Crystal record: K3La2TbS6 (C2/m)

This crystal was derived from KTbS2 (R-3m) by replacing 66.7% of the Tb by La in an ordered pattern.

Method
We optimised the atoms and lattice with plane-wave PBEsol in our DFT code, keeping the symmetry. We then ran the hybrid HSE06 (VASP) on the result. For comparison we relaxed it with the machine-learned potential MACE-MPA-0.

Computing times, on virtual CPUs of a shared AMD EPYC server
Method | k-points | One run
PBEsol (our DFT code) | 4×4×3 | 70 s on 2 CPUs
r2SCAN (our DFT code) | 4×4×3 | 2 min on 2 CPUs
SCAN+rVV10 (VASP) | 4×4×3 | not given
HSE06 (VASP) | 2×2×2 | not given
MACE-MPA-0 | n/a | under 1 s on 1 CPU
One run is the wall time to compute the 12-atom cell from scratch, at fixed geometry with those k-points, plus any analysis of its bands, orbitals and charges, which differs between methods.

The formation energy's elemental references include the S8 molecule. PBEsol: Without U the 4f levels lie too near the Fermi level. HSE06: An open 4f shell can settle in one of several states. Bulk K3La2TbS6 was computed with parallel spins. At its relaxed geometry under PBEsol, the lower of two antiparallel starts ends within 15 meV per magnetic atom, so the true order is left open.

Structure
The crystal is monoclinic (C2/m). Its primitive cell in extended XYZ format, in Å:
12
Lattice="-6.2518 -3.6095 -0.0013 6.2519 -3.6098 0.0006 2.0851 1.2038 7.2348" pbc="T T T"
S -2.012 -3.65 5.116
S 6.253 -3.527 5.117
S 2.013 -3.651 5.113
S 2.013 -5.975 2.118
S 4.24 -2.365 2.122
S 0 -2.488 2.118
K 0.002 -0.003 0
K 2.084 -3.61 0
K -2.086 -3.606 -0.001
La 4.168 -4.812 3.617
La 2.085 -1.204 3.617
Tb 0.001 -4.812 3.617

Properties
Method | Band gap (eV) | Formation energy (eV/atom) | Spin moment per atom (μB) | Volume per atom (Å³)
PBEsol | 0.30 | −1.921 | 0.50 | 27.21
HSE06 | 3.38 | n/a | 0.50 | n/a
MACE-MPA-0 | n/a | −1.914 | n/a | 28.53

In PBEsol the valence edge is mainly Tb f; the conduction edge is mainly Tb f.

Stability
At 0 K, PBEsol finds no imaginary vibration at the zone centre. Its PBEsol energy of mixing from KTbS2 and KLaS2 in the R-3m structure is +5 meV/atom.